Relaxed structures: HfO2

A uniaxial stress strained HfO2 along [001]. Positive strain is tensile. The atoms and the rest of the lattice relaxed, so that the only stress is the imposed one.

HfO2 (Pca21), relaxed in vdW-DF3-opt2 (Quantum ESPRESSO):
{"group": "Pca2_1", "cell": {"a": 5.244, "b": 5.032, "c": 5.057}, "sites": [["Hf", "4a", 0.0332, 0.2324, 0.9994], ["O", "4a", 0.1317, 0.4277, 0.3626], ["O", "4a", 0.235, 0.9592, 0.7493]]}

HfO2 (Pca21), -1.5% uniaxial strain along [001], relaxed in r2SCAN (VASP):
{"group": "Pca2_1", "cell": {"a": 5.237, "b": 5.027, "c": 4.962}, "sites": [["Hf", "4a", 0.0326, 0.2328, 0.9988], ["O", "4a", 0.1311, 0.4275, 0.364], ["O", "4a", 0.2336, 0.9604, 0.7485]]}

HfO2 (Pca21), -1.5% uniaxial strain along [001], relaxed in PBEsol (VASP):
{"group": "Pca2_1", "cell": {"a": 5.222, "b": 5.016, "c": 4.946}, "sites": [["Hf", "4a", 0.0331, 0.2322, 0.9976], ["O", "4a", 0.13, 0.4256, 0.3651], ["O", "4a", 0.2355, 0.9591, 0.7487]]}

HfO2 (Pca21), -1.5% uniaxial strain along [001], relaxed in vdW-DF3-opt2 (Quantum ESPRESSO):
{"group": "Pca2_1", "cell": {"a": 5.26, "b": 5.05, "c": 4.981}, "sites": [["Hf", "4a", 0.033, 0.2324, 0.9975], ["O", "4a", 0.1294, 0.4251, 0.3661], ["O", "4a", 0.2358, 0.9587, 0.7476]]}

HfO2 (Pca21), -3% uniaxial strain along [001], relaxed in r2SCAN (VASP):
{"group": "Pca2_1", "cell": {"a": 5.253, "b": 5.044, "c": 4.886}, "sites": [["Hf", "4a", 0.0325, 0.2327, 0.9965], ["O", "4a", 0.1284, 0.4243, 0.3684], ["O", "4a", 0.2347, 0.9597, 0.7463]]}

HfO2 (Pca21), -3% uniaxial strain along [001], relaxed in PBEsol (VASP):
{"group": "Pca2_1", "cell": {"a": 5.239, "b": 5.033, "c": 4.87}, "sites": [["Hf", "4a", 0.033, 0.2321, 0.9951], ["O", "4a", 0.127, 0.4222, 0.3699], ["O", "4a", 0.2364, 0.9584, 0.7463]]}

HfO2 (Pca21), -3% uniaxial strain along [001], relaxed in vdW-DF3-opt2 (Quantum ESPRESSO):
{"group": "Pca2_1", "cell": {"a": 5.277, "b": 5.067, "c": 4.906}, "sites": [["Hf", "4a", 0.0329, 0.2323, 0.995], ["O", "4a", 0.1264, 0.4216, 0.3712], ["O", "4a", 0.237, 0.9579, 0.7452]]}

HfO2 (Pca21), -4.5% uniaxial strain along [001], relaxed in r2SCAN (VASP):
{"group": "Pca2_1", "cell": {"a": 5.269, "b": 5.06, "c": 4.81}, "sites": [["Hf", "4a", 0.0324, 0.2327, 0.9934], ["O", "4a", 0.1249, 0.4202, 0.3744], ["O", "4a", 0.2361, 0.9586, 0.7435]]}

HfO2 (Pca21), -4.5% uniaxial strain along [001], relaxed in PBEsol (VASP):
{"group": "Pca2_1", "cell": {"a": 5.255, "b": 5.049, "c": 4.795}, "sites": [["Hf", "4a", 0.0329, 0.2321, 0.9918], ["O", "4a", 0.1231, 0.4178, 0.3765], ["O", "4a", 0.238, 0.9573, 0.743]]}

HfO2 (Pca21), -4.5% uniaxial strain along [001], relaxed in vdW-DF3-opt2 (Quantum ESPRESSO):
{"group": "Pca2_1", "cell": {"a": 5.293, "b": 5.082, "c": 4.83}, "sites": [["Hf", "4a", 0.0328, 0.2323, 0.9917], ["O", "4a", 0.1226, 0.4172, 0.3777], ["O", "4a", 0.2384, 0.9569, 0.7419]]}

HfO2 (Pca21), -4.5% uniaxial strain along [001], other dimensions held, relaxed in r2SCAN (VASP):
{"group": "Pca2_1", "cell": {"a": 5.222, "b": 5.008, "c": 4.81}, "sites": [["Hf", "4a", 0.0327, 0.2318, 0.9917], ["O", "4a", 0.122, 0.4166, 0.3779], ["O", "4a", 0.2398, 0.9557, 0.7417]]}

HfO2 (Pca21), -4.5% uniaxial strain along [001], other dimensions held, relaxed in PBEsol (VASP):
{"group": "Pca2_1", "cell": {"a": 5.205, "b": 4.998, "c": 4.795}, "sites": [["Hf", "4a", 0.0333, 0.2313, 0.9901], ["O", "4a", 0.1198, 0.4141, 0.3801], ["O", "4a", 0.2412, 0.9546, 0.7411]]}

HfO2 (Pca21), -4.5% uniaxial strain along [001], other dimensions held, relaxed in vdW-DF3-opt2 (Quantum ESPRESSO):
{"group": "Pca2_1", "cell": {"a": 5.244, "b": 5.032, "c": 4.83}, "sites": [["Hf", "4a", 0.0331, 0.2316, 0.9901], ["O", "4a", 0.1196, 0.4137, 0.3811], ["O", "4a", 0.2415, 0.9543, 0.7401]]}
